Relaxed structures: TaNb5C2N4

One point defect at a time was put into TaNb5C2N4: N vacancy (site 3 of 4); Nb vacancy (site 3 of 5); Nb vacancy (site 5 of 5). The perfect cell has 24 atoms. Its lattice was held, and the atoms relaxed.

TaNb5C2N4 (P1), relaxed in PBEsol (VASP):
24
Lattice="0 5.9883 0 0.0047 2.9941 -5.4545 -7.7772 -1.4971 0.0066" pbc="T T T"
N -2.598 4.491 -5.444
N -2.598 7.485 -5.444
Nb -6.041 1.496 -4.064
Ta -3.458 2.993 -4.087
Nb -6.041 4.491 -4.064
Nb -0.855 4.491 -4.072
Ta -3.458 5.987 -4.087
Nb -0.855 7.485 -4.072
N -2.597 1.497 -2.733
C -5.169 2.994 -2.727
C -0.009 2.994 -2.722
N -2.597 4.491 -2.733
C -5.169 5.988 -2.727
C -0.009 5.988 -2.722
Nb -6.912 0.001 -1.381
Nb -4.321 1.498 -1.38
Nb -6.912 2.995 -1.381
Nb -1.725 2.995 -1.361
Nb -4.321 4.492 -1.38
Nb -1.725 5.989 -1.361
N -5.157 0 0.004
N -0.017 0 0
N -5.157 2.994 0.004
N -0.017 2.994 0

A neutral N vacancy (site 3 of 4) in TaNb5C2N4 (P1), 24-atom cell, relaxed in PBEsol (VASP):
23
Lattice="0 5.9883 0 0.0047 2.9941 -5.4545 -7.7772 -1.4971 0.0066" pbc="T T T"
N -2.602 4.491 -5.443
Nb -6.027 1.501 -4.074
Ta -3.475 3.002 -4.085
Nb -6.053 4.488 -4.068
Nb -0.874 4.49 -4.063
Ta -3.474 5.983 -4.088
Nb -0.848 7.488 -4.089
N -2.604 1.497 -2.773
C -5.168 2.998 -2.719
C -0.008 2.992 -2.731
N -2.591 4.491 -2.692
C -5.161 5.984 -2.726
C -0.015 5.991 -2.725
Nb -6.899 0.003 -1.377
Nb -4.299 1.498 -1.392
Nb -6.927 2.991 -1.374
Nb -1.708 2.981 -1.361
Nb -4.326 4.488 -1.357
Nb -1.709 5.998 -1.356
N -5.163 0.01 0.002
N -0.014 0.006 0
N -5.163 2.984 0.001
N -0.013 2.989 0

A neutral Nb vacancy (site 3 of 5) in TaNb5C2N4 (P1), 24-atom cell, relaxed in PBEsol (VASP):
23
Lattice="0 5.9883 0 0.0047 2.9941 -5.4545 -7.7772 -1.4971 0.0066" pbc="T T T"
N -5.14 3 -5.438
N -2.626 4.422 -5.412
N -7.68 4.49 -5.395
N -2.625 7.555 -5.414
Nb -6.025 1.496 -4.07
Nb -0.864 4.495 -4.072
Ta -3.435 5.985 -4.14
Nb -0.864 7.48 -4.072
Ta -3.423 2.994 -4.006
Nb -6.029 4.486 -4.049
N -2.624 1.423 -2.768
N -2.623 4.562 -2.767
C -7.765 1.497 -2.746
C -5.173 2.991 -2.699
C -5.17 5.993 -2.72
C -0.026 5.988 -2.709
Nb -6.934 0.051 -1.406
Nb -4.288 1.479 -1.385
Nb -6.94 2.947 -1.405
Nb -4.286 4.518 -1.387
Nb -1.803 5.987 -1.37
N -5.156 2.991 -0.017
N -0.041 5.989 -0.021

A neutral Nb vacancy (site 5 of 5) in TaNb5C2N4 (P1), 24-atom cell, relaxed in PBEsol (VASP):
23
Lattice="0 5.9883 0 0.0047 2.9941 -5.4545 -7.7772 -1.4971 0.0066" pbc="T T T"
N -5.202 2.912 -5.381
N -0.019 3.001 -5.448
N -2.554 4.491 -5.422
N -5.201 6.073 -5.38
Ta -3.476 2.994 -4.09
Nb -6.04 4.489 -4.101
Nb -0.865 4.491 -4.071
Ta -3.477 5.988 -4.092
Nb -0.855 7.483 -4.087
Nb -6.034 1.496 -3.985
N -2.524 1.494 -2.803
C -5.16 3.018 -2.723
C -0.016 2.991 -2.695
N -2.601 4.491 -2.736
C -5.161 5.959 -2.726
C -0.004 5.989 -2.716
Nb -6.857 -0.014 -1.384
Nb -1.746 2.936 -1.384
Nb -6.854 3.014 -1.396
Nb -4.372 4.493 -1.402
Nb -1.741 6.049 -1.383
N -0.019 2.99 -0.028
N -2.613 4.492 -0.027
